Relaxed structures: InSb2Se4

The In and Sb atoms of InSb2Se4 were arranged in different patterns on the sites that they share. All patterns used one cell of 14 atoms with 6 of these sites, and the atoms and the lattice relaxed.

InSb2Se4 (C2/m), C2/m order with 40% unlike pairs, relaxed in rev-vdW-DF2 (VASP):
{"group": "C2/m", "cell": {"a": 7.114, "b": 4.122, "c": 12.85, "beta": 100.85}, "sites": [["In", "2a", 0, 0, 0], ["Sb", "4i", 0.0713, 0.5, 0.7175], ["Se", "4i", 0.1357, 0, 0.4041], ["Se", "4i", 0.2112, 0.5, 0.1343]]}

InSb2Se4 (C2/m), C2/m order with 40% unlike pairs, relaxed in r2SCAN+D3(BJ) (VASP):
{"group": "C2/m", "cell": {"a": 7.023, "b": 4.086, "c": 13.022, "beta": 100.66}, "sites": [["In", "2a", 0, 0, 0], ["Sb", "4i", 0.0727, 0.5, 0.7226], ["Se", "4i", 0.1325, 0, 0.3949], ["Se", "4i", 0.2097, 0.5, 0.1297]]}

InSb2Se4 (C2/m), C2/m order with 47% unlike pairs, relaxed in r2SCAN+D3(BJ) (VASP):
{"group": "C2/m", "cell": {"a": 26.205, "b": 4.074, "c": 6.978, "beta": 93.64}, "sites": [["In", "4i", 0.1381, 0, 0.714], ["Sb", "2a", 0, 0, 0], ["Sb", "2d", 0, 0.5, 0.5], ["Sb", "4i", 0.1443, 0.5, 0.2201], ["Se", "4i", 0.0641, 0, 0.355], ["Se", "4i", 0.0655, 0.5, 0.8444], ["Se", "4i", 0.1943, 0.5, 0.559], ["Se", "4i", 0.1979, 0, 0.0683]]}

InSb2Se4 (Cm), Cm order, relaxed in r2SCAN+D3(BJ) (VASP):
{"group": "Cm", "cell": {"a": 26.089, "b": 4.044, "c": 7.126, "beta": 95.45}, "sites": [["In", "2a", 0.1363, 0.5, 0.1969], ["In", "2a", 0.4994, 0.5, 0.9995], ["Sb", "2a", 0.003, 0.5, 0.5027], ["Sb", "2a", 0.1465, 0, 0.718], ["Sb", "2a", 0.357, 0.5, 0.2888], ["Sb", "2a", 0.3662, 0, 0.8026], ["Se", "2a", 0.0594, 0.5, 0.8589], ["Se", "2a", 0.0605, 0, 0.3467], ["Se", "2a", 0.196, 0, 0.0522], ["Se", "2a", 0.1976, 0.5, 0.5656], ["Se", "2a", 0.302, 0, 0.4255], ["Se", "2a", 0.3053, 0.5, 0.9485], ["Se", "2a", 0.4347, 0.5, 0.6634], ["Se", "2a", 0.4361, 0, 0.1306]]}

InSb2Se4 (Cm), R3m order, relaxed in rev-vdW-DF2 (VASP):
{"group": "Cm", "cell": {"a": 7.05, "b": 4.092, "c": 13.112, "beta": 100.44}, "sites": [["In", "2a", 0.0682, 0.5, 0.7063], ["Sb", "2a", 0.429, 0, 0.2869], ["Sb", "2a", 0.4995, 0.5, 0.9964], ["Se", "2a", 0.1345, 0, 0.4061], ["Se", "2a", 0.2117, 0.5, 0.1352], ["Se", "2a", 0.2901, 0, 0.8668], ["Se", "2a", 0.367, 0.5, 0.6023]]}

InSb2Se4 (Cm), R3m order, relaxed in r2SCAN+D3(BJ) (VASP):
{"group": "Cm", "cell": {"a": 6.928, "b": 4.07, "c": 13.255, "beta": 100.46}, "sites": [["In", "2a", 0.4324, 0, 0.2885], ["Sb", "2a", 0.0726, 0.5, 0.7175], ["Sb", "2a", 0.4985, 0.5, 0.0044], ["Se", "2a", 0.1321, 0, 0.3887], ["Se", "2a", 0.2065, 0.5, 0.1327], ["Se", "2a", 0.2886, 0, 0.8668], ["Se", "2a", 0.3694, 0.5, 0.6014]]}
